Orthorhombic Ca3FeCu2Pb3 from first principles

The starting structure is that of CaCuSn (Imm2), with the Cu on one of its sites replaced by Fe, and Sn replaced by Pb.

Method
VASP relaxed the atoms and the lattice in PBE, with PBE PAW potentials (Ca_pv, Fe_pv, Cu, Pb_d), a 520 eV cutoff, Gaussian smearing of 0.1 eV and 6×6×6 k-points along the computed cell's own vectors. The spins are collinear and spin–orbit coupling is left out, so no moment has an orbital part. An atom's moment is the part within a sphere round it, so the atoms' moments needn't add up to the cell's. In a test, such moments on V to Ni lay typically 0.2 to 0.4 μB from measured ordered moments. In a test, a search of spin orders like the one below ended with antiparallel spins for three in four known antiferromagnets, and with parallel ones for seven in eight ferromagnets.

Computing times, on virtual CPUs of a shared Intel Xeon server
Method | k-points | Work | Runs | Total CPU time
PBE (VASP) | 6×6×6 | 1 cell of 18 atoms, relaxed | 7 | 39 h
A total includes any relaxation, mostly from another method's geometry, and further runs for band edges, spin states, other properties or references, whose cells and meshes can differ.

The PBE formation energy is against the pure elements, each relaxed by the same method, and has no fitted corrections. In a test on known compounds, such values lay typically 0.05 eV per atom from measured enthalpies, and over 0.18 in one case of ten. It doesn't show whether the crystal is stable against other compounds.

Structure
The crystal is orthorhombic (Imm2). Its 18-atom cell in JSON:
{"lattice_angstrom": [[-4.7258, 0.0, 0.0], [0.0, 0.0, -8.0763], [2.3629, -11.2943, -4.0381]], "species": ["Ca", "Ca", "Ca", "Ca", "Ca", "Ca", "Fe", "Fe", "Cu", "Cu", "Cu", "Cu", "Pb", "Pb", "Pb", "Pb", "Pb", "Pb"], "fractional": [[0.8352, 0.085, 0.6704], [0.6684, 0.3319, 0.3368], [0.5, 0.423, 0.0], [0.0, 0.009, 0.0], [0.1648, 0.7554, 0.3296], [0.3316, 0.6687, 0.6632], [0.7754, 0.5153, 0.5508], [0.2246, 0.0661, 0.4492], [0.9362, 0.6964, 0.8723], [0.6015, 0.0324, 0.2031], [0.0638, 0.5688, 0.1277], [0.3985, 0.2355, 0.7969], [0.4299, 0.8715, 0.8597], [0.901, 0.4043, 0.802], [0.2634, 0.3541, 0.5268], [0.7366, 0.8809, 0.4732], [0.5701, 0.7313, 0.1403], [0.099, 0.2063, 0.198]]}

Spin moments in μB, in the same order of atoms:
PBE: 0.01 0.01 0.00 0.00 −0.01 −0.01 2.71 −2.71 0.00 −0.01 0.00 0.01 0.00 0.00 0.00 0.00 0.00 0.00

Results
Net spin moment of the 18-atom cell: PBE gives 0.00 μB
Formation energy: PBE gives −0.191 eV/atom
Volume: PBE gives 23.95 Å³ per atom

In PBE the state given has antiparallel spins that cancel, and no gap or one of under 0.1 eV. Its spins started with sizes of 3 μB on Fe. The crystal was first relaxed from a start with parallel spins, and one other pattern of signs was then tried at that geometry. That lay 78 meV per atom of Fe below the first state, so it was relaxed in its turn and is the one given. The first had parallel spins, with a net moment of 5.79 μB for this cell. An order that wasn't tried may lie lower. The relaxation kept the symmetry of the atoms and their starting spins. Any distortions of under 0.02 Å were then averaged out.